Computed properties of Ga4Al2N3As3 (P-4m2)

Ga4Al2N3As3 was derived from Ga4Al2P3As3 (P-4m2; itself made from GaAs by substitution) by replacing P by N.

The geometry is from r2SCAN (our DFT code, 500 eV cutoff) under symmetry constraints. Values from PBEsol (VASP) and the machine-learned potential PET-OMat-S follow a separate relaxation.

Computing times, on virtual CPUs of a shared AMD EPYC server
Method | k-points | One run
r2SCAN (our DFT code) | 8×8×2 | 83 s on 1 CPU
r2SCAN (VASP) | 8×8×2 | not given
PBEsol (VASP) | 8×8×2 | not given
LAK (VASP) | 8×8×2 | not given
TASK (VASP) | 8×8×2 | not given
HSE06 (VASP) | 8×8×2 | not given
PET-OMat-S | n/a | 1.1 s on 1 CPU
One run is the wall time to compute the 12-atom cell from scratch, at fixed geometry with those k-points, plus any analysis of its bands, orbitals and charges, which differs between methods. HSE06 (VASP) takes its exact exchange from every second k-point along each axis.

The density of states is a broadened average over interpolated bands, and can be 20% or more from the value at the Fermi level itself.

The crystal is tetragonal (P-4m2). Its primitive cell in POSCAR format:
Ga4Al2N3As3
1.0
3.5813 0 0
0 0 -3.5813
0 15.1212 0
Al N Ga As
2 3 4 3
Direct
0.5 0 0.771
0 0.5 0.229
0.5 0.5 0.17
0.5 0.5 0.5
0.5 0.5 0.83
0 0.5 0.8982
0.5 0 0.1018
0.5 0 0.4331
0 0.5 0.5669
0 0 0
0 0 0.3313
0 0 0.6687

Property | r2SCAN | PBEsol | PET-OMat-S
Formation energy (eV/atom) | −0.377 | −0.299 | −0.281
Volume per atom (Å³) | 16.16 | 16.14 | 16.74
Bulk modulus (GPa) | n/a | 108 | 95
Density of states within 0.4 eV of E_F (states/eV per atom) | 0.12 | 0.16 | n/a
Highest phonon at Γ (cm⁻¹) | n/a | 534 | 503

It has no band gap in r2SCAN, and the states at the Fermi level are mainly As p. It has none in HSE06 either.

At 0 K, PBEsol finds no imaginary vibration at the zone centre.